Relaxed structures: Pb3Sn2HgS6

In Pb3Sn2HgS6, every Hg atom was replaced by Mg, Zn or Cd. Each began in the structure of Pb3Sn2HgS6, and the atoms and the lattice relaxed within its symmetry.

Pb3Sn2HgS6 (C2/m), relaxed in PBEsol0:
{"group": "C2/m", "cell": {"a": 17.707, "b": 4.154, "c": 8.294, "beta": 105.71}, "sites": [["Hg", "2c", 0, 0, 0.5], ["Pb", "2a", 0, 0, 0], ["Pb", "4i", 0.1629, 0.5, 0.3401], ["S", "4i", 0.0051, 0.5, 0.2481], ["S", "4i", 0.1457, 0, 0.5864], ["S", "4i", 0.1724, 0, 0.0901], ["Sn", "4i", 0.1619, 0.5, 0.837]]}

Pb3Sn2HgS6 (C2/m), relaxed in HSE06:
{"group": "C2/m", "cell": {"a": 17.906, "b": 4.212, "c": 8.455, "beta": 106.01}, "sites": [["Hg", "2c", 0, 0, 0.5], ["Pb", "2a", 0, 0, 0], ["Pb", "4i", 0.1618, 0.5, 0.336], ["S", "4i", 0.0052, 0.5, 0.244], ["S", "4i", 0.144, 0, 0.5905], ["S", "4i", 0.1729, 0, 0.0959], ["Sn", "4i", 0.1611, 0.5, 0.8347]]}

Pb3Sn2MgS6 (C2/m), relaxed in r2SCAN:
{"group": "C2/m", "cell": {"a": 18.153, "b": 4.093, "c": 8.363, "beta": 106.82}, "sites": [["Mg", "2c", 0, 0, 0.5], ["Pb", "2a", 0, 0, 0], ["Pb", "4i", 0.1667, 0.5, 0.3427], ["S", "4i", 0.0031, 0.5, 0.2736], ["S", "4i", 0.1454, 0, 0.6092], ["S", "4i", 0.1672, 0, 0.1148], ["Sn", "4i", 0.1601, 0.5, 0.8291]]}

Pb3Sn2MgS6 (C2/m), relaxed in PBEsol0:
{"group": "C2/m", "cell": {"a": 17.88, "b": 4.051, "c": 8.225, "beta": 106.0}, "sites": [["Mg", "2c", 0, 0, 0.5], ["Pb", "2a", 0, 0, 0], ["Pb", "4i", 0.1664, 0.5, 0.3419], ["S", "4i", 0.0034, 0.5, 0.273], ["S", "4i", 0.147, 0, 0.6043], ["S", "4i", 0.1675, 0, 0.108], ["Sn", "4i", 0.161, 0.5, 0.83]]}

Pb3Sn2MgS6 (C2/m), relaxed in HSE06:
{"group": "C2/m", "cell": {"a": 18.094, "b": 4.093, "c": 8.331, "beta": 105.93}, "sites": [["Mg", "2c", 0, 0, 0.5], ["Pb", "2a", 0, 0, 0], ["Pb", "4i", 0.1652, 0.5, 0.3384], ["S", "4i", 0.0028, 0.5, 0.2728], ["S", "4i", 0.1459, 0, 0.6031], ["S", "4i", 0.1669, 0, 0.1075], ["Sn", "4i", 0.16, 0.5, 0.8266]]}

Pb3Sn2ZnS6 (C2/m), unstable to distortion according to a learned potential, relaxed in r2SCAN:
{"group": "C2/m", "cell": {"a": 18.178, "b": 4.129, "c": 8.444, "beta": 110.52}, "sites": [["Pb", "2a", 0, 0, 0], ["Pb", "4i", 0.1667, 0.5, 0.3562], ["S", "4i", 0.0045, 0.5, 0.2624], ["S", "4i", 0.134, 0, 0.6167], ["S", "4i", 0.171, 0, 0.1382], ["Sn", "4i", 0.157, 0.5, 0.8386], ["Zn", "2c", 0, 0, 0.5]]}

Pb3Sn2ZnS6 (C2/m), unstable to distortion according to a learned potential, relaxed in PBEsol0:
{"group": "C2/m", "cell": {"a": 17.966, "b": 4.07, "c": 8.298, "beta": 111.02}, "sites": [["Pb", "2a", 0, 0, 0], ["Pb", "4i", 0.1673, 0.5, 0.3621], ["S", "4i", 0.0043, 0.5, 0.2651], ["S", "4i", 0.1362, 0, 0.6204], ["S", "4i", 0.1708, 0, 0.141], ["Sn", "4i", 0.1596, 0.5, 0.8446], ["Zn", "2c", 0, 0, 0.5]]}

Pb3Sn2ZnS6 (C2/m), unstable to distortion according to a learned potential, relaxed in HSE06:
{"group": "C2/m", "cell": {"a": 18.145, "b": 4.129, "c": 8.443, "beta": 109.8}, "sites": [["Pb", "2a", 0, 0, 0], ["Pb", "4i", 0.1659, 0.5, 0.3515], ["S", "4i", 0.0049, 0.5, 0.2612], ["S", "4i", 0.1344, 0, 0.6141], ["S", "4i", 0.1706, 0, 0.1338], ["Sn", "4i", 0.1564, 0.5, 0.8356], ["Zn", "2c", 0, 0, 0.5]]}

Pb3Sn2CdS6 (C2/m), relaxed in r2SCAN:
{"group": "C2/m", "cell": {"a": 18.054, "b": 4.138, "c": 8.345, "beta": 104.92}, "sites": [["Cd", "2c", 0, 0, 0.5], ["Pb", "2a", 0, 0, 0], ["Pb", "4i", 0.1651, 0.5, 0.3336], ["S", "4i", 0.0023, 0.5, 0.2641], ["S", "4i", 0.1513, 0, 0.6004], ["S", "4i", 0.1685, 0, 0.1001], ["Sn", "4i", 0.1623, 0.5, 0.8268]]}

Pb3Sn2CdS6 (C2/m), relaxed in PBEsol0:
{"group": "C2/m", "cell": {"a": 17.794, "b": 4.091, "c": 8.179, "beta": 103.96}, "sites": [["Cd", "2c", 0, 0, 0.5], ["Pb", "2a", 0, 0, 0], ["Pb", "4i", 0.1644, 0.5, 0.3362], ["S", "4i", 0.0015, 0.5, 0.2648], ["S", "4i", 0.1534, 0, 0.5874], ["S", "4i", 0.1681, 0, 0.0846], ["Sn", "4i", 0.1637, 0.5, 0.8307]]}

Pb3Sn2CdS6 (C2/m), relaxed in HSE06:
{"group": "C2/m", "cell": {"a": 18.033, "b": 4.137, "c": 8.324, "beta": 104.56}, "sites": [["Cd", "2c", 0, 0, 0.5], ["Pb", "2a", 0, 0, 0], ["Pb", "4i", 0.1642, 0.5, 0.3327], ["S", "4i", 0.002, 0.5, 0.2632], ["S", "4i", 0.1519, 0, 0.5967], ["S", "4i", 0.1681, 0, 0.0961], ["Sn", "4i", 0.1625, 0.5, 0.8268]]}
